CsClF6 (R-3)

The starting structure is a calculated one from the Alexandria database (agm002148321).

Our DFT code relaxed the cell in r2SCAN, with our DFT code's soft PAW datasets, plane waves to 500 eV, Gaussian smearing of 0.02 eV. That geometry also served for the hybrid HSE06 (VASP) and the hybrid DD-RSH-CAM+SOC (our DFT code). A copy was also relaxed with PBEsol (our DFT code).

Computing times, on virtual CPUs of a shared AMD EPYC server
Method | k-points | One run
r2SCAN (our DFT code) | 5×5×5 | 29 s on 1 CPU
PBEsol (our DFT code) | 5×5×5 | 14 s on 1 CPU
r2SCAN+D3(BJ)-ATM (our DFT code) | 5×5×5 | 12 s on 1 CPU
TASK (VASP) | 5×5×5 | not given
HSE06 (VASP) | 3×3×3 | not given
DD-RSH-CAM+SOC (our DFT code) | 3×3×3 | 1.9 min on 2 CPUs
HSE06+BSE (VASP) | 6×6×6 | not given
One run is the wall time to compute the 8-atom cell from scratch, at fixed geometry with those k-points, plus any analysis of its bands, orbitals and charges, which differs between methods. One run of DD-RSH-CAM+SOC (our DFT code) leaves out the run for its permittivity. The time of a method with +BSE in its name includes its semilocal bands and screening, but not the run whose gap it borrows.

DD-RSH-CAM is a range-separated dielectric-dependent hybrid on PBE, with full exact exchange at short range and a share 1/ε∞ at long range. Its range is here the published mean, and isn't fitted. By the cell's electronic permittivity in r2SCAN, 1/ε∞ is 41.3%.

data_CsClF6
_symmetry_space_group_name_H-M 'R-3'
_symmetry_Int_Tables_number 148
_cell_length_a 7.786
_cell_length_b 7.786
_cell_length_c 7.88
_cell_angle_alpha 90
_cell_angle_beta 90
_cell_angle_gamma 120
loop_
_atom_site_label
_atom_site_fract_x
_atom_site_fract_y
_atom_site_fract_z
F1 0.208 0.1565 0.3673
Cl1 0 0 0.5
Cs1 0 0 0

Cl has 6 F at 1.80 Å.

Property | Method and value
Band gap (eV) | r2SCAN gives 3.70, HSE06 gives 4.59, PBEsol gives 3.49, DD-RSH-CAM+SOC gives 7.03
Formation energy (eV/atom) | r2SCAN gives −1.292, PBEsol gives −1.313
Volume per atom (Å³) | r2SCAN gives 17.24, PBEsol gives 17.70
Mean static permittivity | r2SCAN gives 8.5, PBEsol gives 9.1
Bulk modulus (GPa) | PBEsol gives 10
Mean electronic permittivity | r2SCAN gives 2.42, PBEsol gives 2.42
Shear modulus (GPa) | PBEsol gives 5

In r2SCAN the gap is direct; the valence edge is mainly F p; the conduction edge is mainly Cl p and F p. Local-orbital LDA in the program CP2K disagrees on the volume per atom, giving 15.34 Å³. TASK in the program GPAW has no result, as it didn't converge within the allowed steps. Excitons were added by the Bethe-Salpeter equation (HSE06+BSE, in VASP), on PBEsol bands moved rigidly to the gap of HSE06. In tests, such excitons' binding energies lay up to 35% above those of published calculations. The ions are held still. In a polar crystal their screening weakens the real binding, at times severalfold if it is well under 1 eV. HSE06's gap is often 1 to 3 eV too narrow in a wide-gap crystal, and about 1 eV in a thin film, which puts the excitons too low by as much, and an index up to 15% too high. In HSE06+BSE, the lowest direct exciton's binding energy is 2.96 eV and the lowest bright exciton's energy is 2.50 eV. The binding energy counts from the smallest direct gap, and that exciton is dark or weak.

At 0 K, r2SCAN finds no imaginary vibration at the zone centre, though the machine-learned potential SevenNet-l3i5 finds a vibration that is very soft or unstable.